Orthorhombic Ca4PdPtAu2P4 from first principles

This crystal was modelled from Ca2PdAuP2 (P-6m2) by replacing 50% of the Pd by Pt in an ordered pattern.

Our DFT code relaxed the cell in r2SCAN, with our DFT code's soft PAW datasets, plane waves to 500 eV, Gaussian smearing of 0.1 eV. A copy was also relaxed with the hybrid HSE06 (our DFT code) and PBEsol (our DFT code).

Computing times, on virtual CPUs of a shared AMD EPYC server
Method | k-points | One run
r2SCAN (our DFT code) | 7×7×7 | 3.4 min on 1 CPU
PBEsol (our DFT code) | 7×7×7 | 2.1 min on 1 CPU
r2SCAN-L (VASP) | 7×7×7 | not given
r2SCAN+SOC (our DFT code) | 7×7×7 | 2.2 min on 4 CPUs
HSEsol (our DFT code) | 7×7×7 | 77 s on 16 CPUs
HSE06 (our DFT code) | 7×7×7 | 1.7 min on 16 CPUs
One run is the wall time to compute the 12-atom cell from scratch, at fixed geometry with those k-points, plus any analysis of its bands, orbitals and charges, which differs between methods.

The formation energy's elemental references include orthorhombic P. HSE06 tends to make a metal's bands too wide and its moments too large, so a GGA is often nearer to measurement. The density of states is a broadened average over interpolated bands, and can be 20% or more from the value at the Fermi level itself.

Property | r2SCAN | HSE06 | PBEsol
Formation energy (eV/atom) | −1.109 | −1.063 | −1.020
Volume per atom (Å³) | 20.39 | 20.48 | 19.92
Bulk modulus (GPa) | n/a | 83 | 86
Density of states within 0.4 eV of E_F (states/eV per atom) | 0.25 | 0.18 | 0.29
Shear modulus (GPa) | n/a | 39 | 41
Debye temperature from elasticity (K) | n/a | 296 | 301

It has no band gap in r2SCAN. It has none in HSEsol or HSE06 either. With 9×9×9 k-points in place of 7×7×7, r2SCAN gives a density of states within 0.4 eV of E_F of 0.27 states/eV per atom.

At 0 K, r2SCAN finds no imaginary vibration at the zone centre.

The crystal is orthorhombic (Imm2). Its primitive cell in extended XYZ format, in Å:
12
Lattice="2.0684 3.5826 0 6.207 -3.5836 0 -4.1377 0.0005 -8.2521" pbc="T T T"
P 2.067 -1.193 -4.101
P -0.002 2.39 -4.151
P 2.047 1.207 0
P 4.156 -2.4 0
Ca 4.138 -0.001 -6.27
Ca 0.002 -0.001 -6.272
Ca 4.14 -0.002 -1.98
Ca 0 0 -1.982
Pt 6.203 -1.193 0
Pd 2.074 -1.198 0
Au 4.139 -2.39 -4.127
Au 2.07 1.193 -4.125